Relaxed structures: PbGeCTe

Sheets with different numbers of (0001) layers were taken from layered PbGeCTe, stacked as in the bulk. Indices refer to the conventional cell of the ordered crystal (R3m). Each sheet stands free in vacuum, and its atoms and in-plane lattice relaxed.

A sheet of PbGeCTe (R3m), 1 layer, relaxed in rev-vdW-DF2 (Quantum ESPRESSO):
4
Lattice="3.3115 0 0 -1.6557 2.8678 0 0 0 18.7644" pbc="T T F"
Te 0 0 6.537
Ge 0 0 9.256
C 0 1.912 9.803
Pb 0 1.912 12.223

A sheet of PbGeCTe (R3m), 2 layers, relaxed in rev-vdW-DF2 (Quantum ESPRESSO):
8
Lattice="3.3068 0 0 -1.6534 2.8638 0 0 0 27.9031" pbc="T T F"
Te 0 0 6.527
Ge 0 0 9.279
C 0 1.909 9.809
Pb 0 1.909 12.269
Te 1.653 0.955 15.645
Ge 1.653 0.955 18.385
C 0 0 18.926
Pb 0 0 21.352

A sheet of PbGeCTe (R3m), 3 layers, relaxed in rev-vdW-DF2 (Quantum ESPRESSO):
12
Lattice="3.3075 0 0 -1.6537 2.8643 0 0 0 37.0418" pbc="T T F"
Te 0 0 6.509
Ge 0 0 9.261
C 0 1.91 9.791
Pb 0 1.91 12.254
Te 1.654 0.955 15.639
Ge 1.654 0.955 18.401
C 0 0 18.929
Pb 0 0 21.398
Te 0 1.91 24.798
Ge 0 1.91 27.542
C 1.654 0.955 28.084
Pb 1.654 0.955 30.516
